Relaxed structures: SnSi5C6

One point defect at a time was put into SnSi5C6: C vacancy (site 2 of 3); Si vacancy (site 1 of 2); H interstitial. The perfect cell has 36 atoms. Its lattice was held, and the atoms relaxed.

A neutral C vacancy (site 2 of 3) in SnSi5C6 (P31m), 36-atom cell, spin-polarized, relaxed in PBE (VASP):
35
Lattice="-5.4928 0 -5.2004 2.7464 4.7569 -5.2004 2.7464 -4.7569 -5.2004" pbc="T T T"
C -0.022 0 -15.213
Sn 0.152 0 -12.998
C -1.017 -1.745 -12.309
C -1.017 1.745 -12.309
Si -0.941 -1.624 -10.419
Si 1.927 0 -10.362
Si -0.941 1.624 -10.419
C 0.015 0 -9.988
C -0.007 -3.181 -9.726
C -2.745 -1.588 -9.72
C 2.753 -1.607 -9.684
C -2.745 1.588 -9.72
C 2.753 1.607 -9.684
C -0.007 3.181 -9.726
Si -0.013 -3.217 -7.8
Si -2.754 -1.603 -7.792
Si 2.743 -1.578 -7.774
Sn -0.013 0 -7.8
Si -2.754 1.603 -7.792
Si 2.743 1.578 -7.774
Si -0.013 3.217 -7.8
C 1.705 -3.015 -7.099
C -1.03 -1.819 -7.093
C -3.443 0 -7.119
C 2.014 0 -7.096
C -1.03 1.819 -7.093
C 1.705 3.015 -7.099
Si 1.797 -3.139 -5.202
Si -0.94 -1.634 -5.199
Si -3.632 0 -5.228
Si 1.876 0 -5.203
Si -0.94 1.634 -5.199
Si 1.797 3.139 -5.202
C -0.007 0 -4.78
Sn 0.002 0 -2.597

A neutral Si vacancy (site 1 of 2) in SnSi5C6 (P31m), 36-atom cell, spin-polarized, relaxed in PBE (VASP):
{"group": "R3", "cell": {"a": 9.514, "c": 15.601}, "sites": [["C", "3a", 0, 0, 0.044], ["C", "3a", 0, 0, 0.362], ["C", "3a", 0, 0, 0.7118], ["C", "9b", 0, 0.3333, 0.0442], ["C", "9b", 0.0006, 0.6667, 0.6944], ["C", "9b", 0.2025, 0.445, 0.2156], ["C", "9b", 0.2085, 0.4548, 0.8769], ["C", "9b", 0.2093, 0.0872, 0.8786], ["Si", "3a", 0, 0, 0.1677], ["Si", "3a", 0, 0, 0.8355], ["Si", "9b", 0.0037, 0.3344, 0.5001], ["Si", "9b", 0.2184, 0.446, 0.999], ["Si", "9b", 0.2188, 0.1052, 0.6672], ["Si", "9b", 0.2192, 0.4472, 0.6669], ["Sn", "9b", 0.0013, 0.6732, 0.4997]]}

A neutral H interstitial in SnSi5C6 (P31m), 36-atom cell, spin-polarized, relaxed in PBE (VASP):
37
Lattice="-5.4928 0 -5.2004 2.7464 4.7569 -5.2004 2.7464 -4.7569 -5.2004" pbc="T T T"
C 0 0 -15.164
Sn 0 0 -12.974
C -1.031 -1.786 -12.322
C 2.062 0 -12.322
C -1.031 1.786 -12.322
Si -0.954 -1.652 -10.449
Si 1.907 0 -10.449
Si -0.954 1.652 -10.449
C 0 0 -10.216
C -0.021 -3.157 -9.678
C -2.724 -1.596 -9.678
C 2.744 -1.561 -9.678
C -2.724 1.596 -9.678
C 2.744 1.561 -9.678
C -0.021 3.157 -9.678
H 0 -0.001 -9.104
Si -0.004 -3.165 -7.758
Si -2.739 -1.586 -7.758
Si 2.743 -1.579 -7.758
Si -2.739 1.586 -7.758
Si 2.743 1.579 -7.758
Si -0.004 3.165 -7.758
Sn 0 0 -7.26
C 1.721 -2.981 -7.077
C -3.443 0 -7.077
C 1.721 2.981 -7.077
C -1.063 -1.842 -7.005
C 2.127 0 -7.005
C -1.063 1.842 -7.005
Si 1.806 -3.128 -5.177
Si -3.612 0 -5.177
Si 1.806 3.128 -5.177
Si -0.976 -1.69 -5.128
Si 1.952 0 -5.128
Si -0.976 1.69 -5.128
C 0 0 -4.767
Sn 0 0 -2.554
